Ca6ZrO8 (Fm-3m)

This crystal was modelled from Ca6HfO8 (Fm-3m) by replacing Hf by Zr.

Method
We optimised the atoms and lattice with plane-wave PBEsol in VASP, keeping the symmetry. We then ran mBJ (VASP) on the result. For comparison we relaxed it with the machine-learned potential SevenNet-0.

Computing times, on virtual CPUs of a shared server
Method | k-points | One run
PBEsol (VASP) | 5×5×5 | 3.4 min on 1 CPU
mBJ (VASP) | 5×5×5 | 5.5 min on 1 CPU
SevenNet-0 | n/a | under 1 s on 1 CPU
One run is the wall time to compute the 15-atom cell from scratch, at fixed geometry with those k-points, plus any analysis of its bands, orbitals and charges, which differs between methods.

Structure
{"space_group": "Fm-3m (No. 225)", "abc_angstrom": [9.502, 9.502, 9.502], "angles": [90, 90, 90], "sites": [["O", "24e", 0, 0, 0.2218], ["O", "8c", 0.25, 0.25, 0.25], ["Ca", "24d", 0, 0.25, 0.25], ["Zr", "4a", 0, 0, 0]]}

Ca has 6 O at 2.38 to 2.39 Å; Zr has 6 O at 2.11 Å.

Properties
Band gap (eV): PBEsol gives 3.98, mBJ gives 5.52
Formation energy (eV/atom): PBEsol gives −3.178, SevenNet-0 gives −3.074
Volume per atom (Å³): PBEsol gives 14.30, SevenNet-0 gives 14.91
Bulk modulus (GPa): SevenNet-0 gives 98
Harmonic-mean electron mass (m_e): PBEsol gives 0.707

In PBEsol the gap is direct; the valence edge is mainly O p; the conduction edge is mainly Ca d and Zr d.

Stability
At 0 K, SevenNet-0 finds no imaginary vibration at the zone centre.